Relaxed structures: Ca2AlGaN2

The Ga and Al atoms of Ca2AlGaN2 were arranged in different patterns on the sites that they share. All patterns used one cell of 24 atoms with 8 of these sites, and the atoms and the lattice relaxed.

Ca2AlGaN2 (Pmma), relaxed in r2SCAN (VASP):
{"group": "Pmma", "cell": {"a": 5.044, "b": 5.016, "c": 7.584}, "sites": [["Al", "2f", 0.25, 0.5, 0.0884], ["Ca", "2e", 0.25, 0, 0.3523], ["Ca", "2f", 0.25, 0.5, 0.6467], ["Ga", "2e", 0.25, 0, 0.9165], ["N", "2e", 0.25, 0, 0.672], ["N", "2f", 0.25, 0.5, 0.3249]]}

Ca2AlGaN2 (Pmma), relaxed in PBEsol (VASP):
{"group": "Pmma", "cell": {"a": 4.999, "b": 4.978, "c": 7.545}, "sites": [["Al", "2f", 0.25, 0.5, 0.0881], ["Ca", "2e", 0.25, 0, 0.3526], ["Ca", "2f", 0.25, 0.5, 0.6466], ["Ga", "2e", 0.25, 0, 0.916], ["N", "2e", 0.25, 0, 0.6706], ["N", "2f", 0.25, 0.5, 0.327]]}

Ca2AlGaN2 (Ima2), relaxed in PBEsol (VASP):
{"group": "Ima2", "cell": {"a": 7.049, "b": 7.06, "c": 15.085}, "sites": [["Al", "4a", 0, 0, 0.6173], ["Al", "4b", 0.25, 0.7483, 0.5292], ["Ca", "4a", 0, 0, 0.3961], ["Ca", "4a", 0, 0, 0.8972], ["Ca", "4b", 0.25, 0.25, 0.2494], ["Ca", "4b", 0.25, 0.7499, 0.2498], ["Ga", "4a", 0, 0, 0.1148], ["Ga", "4b", 0.25, 0.2451, 0.5312], ["N", "4a", 0, 0, 0.2376], ["N", "4a", 0, 0, 0.7368], ["N", "4b", 0.25, 0.2498, 0.4085], ["N", "4b", 0.25, 0.7489, 0.4097]]}

Ca2AlGaN2 (I-4m2), relaxed in PBEsol (VASP):
{"group": "I-4m2", "cell": {"a": 7.054, "c": 15.083}, "sites": [["Al", "8i", 0, 0.25, 0.7942], ["Ca", "8i", 0, 0.2502, 0.0741], ["Ca", "8i", 0, 0.2503, 0.5729], ["Ga", "8i", 0, 0.2471, 0.2916], ["N", "8i", 0, 0.2495, 0.9136], ["N", "8i", 0, 0.2504, 0.4144]]}
